Magnetic moments of Co2Cr3O8 (P63mc)

The starting structure is that of Zn2Mo3O8 (P63mc), with Mo replaced by Cr, and Zn replaced by Co.

Method
VASP relaxed the atoms and the lattice in PBE+U, with PBE PAW potentials (O, Cr_pv, Co), a 520 eV cutoff, Gaussian smearing of 0.05 eV, U = 3.7 eV on Cr d, U = 3.32 eV on Co d and 5×5×3 k-points along the computed cell's own vectors. r2SCAN was run once at that geometry, with no U, from the same starting spins. Its potential for Cr has the 3p shell in the core. The spins are collinear and spin–orbit coupling is left out, so no moment has an orbital part. An atom's moment is the part within a sphere round it, so the atoms' moments needn't add up to the cell's. In a test, such moments on V to Ni lay typically 0.2 to 0.4 μB from measured ordered moments. In a test, a search of spin orders like the one below ended with antiparallel spins for three in four known antiferromagnets, and with parallel ones for seven in eight ferromagnets.

Computing times, on virtual CPUs of a shared server
Method | k-points | Work | Runs | Total CPU time
PBE+U (VASP) | 5×5×3 | 1 cell of 26 atoms, relaxed | 15 | 12 h
r2SCAN (VASP) | 5×5×3 | 1 cell of 26 atoms, fixed geometry | 1 | 2 h
A total includes any relaxation, mostly from another method's geometry, and further runs for band edges, spin states, other properties or references, whose cells and meshes can differ.

In a metal, r2SCAN tends to overstate moments. The PBE+U formation energy is against the pure elements, each relaxed by the same method but with no U on Cr or Co. It includes the fitted corrections of Wang et al. (2021) that the Materials Project uses: −0.687 eV for each O, −1.999 eV for each Cr and −1.638 eV for each Co. In a test on known compounds, such values lay typically 0.05 eV per atom from measured enthalpies, and over 0.18 in one case of ten. It doesn't show whether the crystal is stable against other compounds.

Results
Property | Method and value
Net spin moment of the 26-atom cell | PBE+U gives 8.00 μB, r2SCAN gives 8.00 μB
Formation energy | PBE+U gives −1.822 eV/atom
Volume | PBE+U gives 10.32 Å³ per atom

In PBE+U the state given has antiparallel spins that don't cancel, and no gap or one of under 0.1 eV. Its spins started with sizes of 4 μB on Cr and 0.6 μB on some of the Co. The crystal was first relaxed from a start with parallel spins, and two other patterns of signs were then tried at that geometry. The lower lay 7 meV per atom of Co or Cr below the first state, so it was relaxed in its turn and is the one given. The first had parallel spins, with a net moment of 20.00 μB for this cell. So small a difference leaves the true order open. The relaxation kept the symmetry of the atoms and their starting spins. Any distortions of under 0.02 Å were then averaged out.

Structure
The crystal is hexagonal, P63mc (No. 186), with a = 5.854 Å, c = 9.043 Å. These and the sites are of the conventional cell, and the computed one has 26 atoms.

Element | Site | Position | Spin moment in PBE+U (μB) | Spin moment in r2SCAN (μB)
O | 2a | 0, 0, 0.4713 | −0.04 | −0.01
O | 2b | 1/3, 2/3, 0.1880 | −0.08 | −0.09
O | 6c | 0.5228, 0.0456, 0.4438 | −0.11 | −0.11
O | 6c | 0.3464, 0.1732, 0.1817 | −0.23 | −0.14
Cr | 6c | 0.1641, 0.3282, 0.0808 | 2.65 | 2.52
Co | 2b | 2/3, 1/3, 0.3019 | −0.09 | −0.07
Co | 2b | 1/3, 2/3, 0.3973 | −2.68 | −2.69